Crystal record: Cd6SnS4Te3 (Immm)

This crystal was derived from Pb6SnS4Te3 (Immm; itself made from PbS by substitution) by replacing Pb by Cd.

The geometry is from PBEsol (VASP, 500 eV cutoff) under symmetry constraints. Values from the machine-learned potential PET-MAD-S 1.6 follow a separate relaxation.

Computing times, on virtual CPUs of a shared server
Method | k-points | One run
PBEsol (VASP) | 7×7×7 | 3.2 min on 8 CPUs
PET-MAD-S 1.6 | n/a | under 1 s on 1 CPU
One run is the wall time to compute the 14-atom cell from scratch, at fixed geometry with those k-points, plus any analysis of its bands, orbitals and charges, which differs between methods.

A machine-learned potential finds that this structure, once disturbed, distorts and gains at least 114 meV per atom. The density of states is a broadened average over interpolated bands, and can be 20% or more from the value at the Fermi level itself. The formation energy's elemental references include the S8 molecule.

The crystal is orthorhombic (Immm). Its primitive cell in fractional coordinates:
a, b, c = 4.013, 5.792, 14.532 Å; α, β, γ = 101.5°, 97.94°, 90°
S 0.9293 0.4293 0.8586
S 0.3608 0.8608 0.7216
S 0.6392 0.1392 0.2784
S 0.0707 0.5707 0.1414
Sn 0.5 0.5 0
Te 0.7889 0.2889 0.5777
Te 0.2111 0.7111 0.4223
Te 0.5 0 0
Cd 0.9211 0.9211 0.8422
Cd 0.3642 0.3642 0.7284
Cd 0.7926 0.7926 0.5851
Cd 0.2074 0.2074 0.4149
Cd 0.6358 0.6358 0.2716
Cd 0.0789 0.0789 0.1578

At 0 K, PET-MAD-S 1.6 finds it unstable, with imaginary vibration at the zone centre (down to 68i cm⁻¹).

Property | Method and value
Formation energy (eV/atom) | PBEsol gives −0.379, PET-MAD-S 1.6 gives −0.529
Volume per atom (Å³) | PBEsol gives 23.41, PET-MAD-S 1.6 gives 24.13
Density of states within 0.4 eV of E_F (states/eV per atom) | PBEsol gives 0.15

It has no band gap in PBEsol.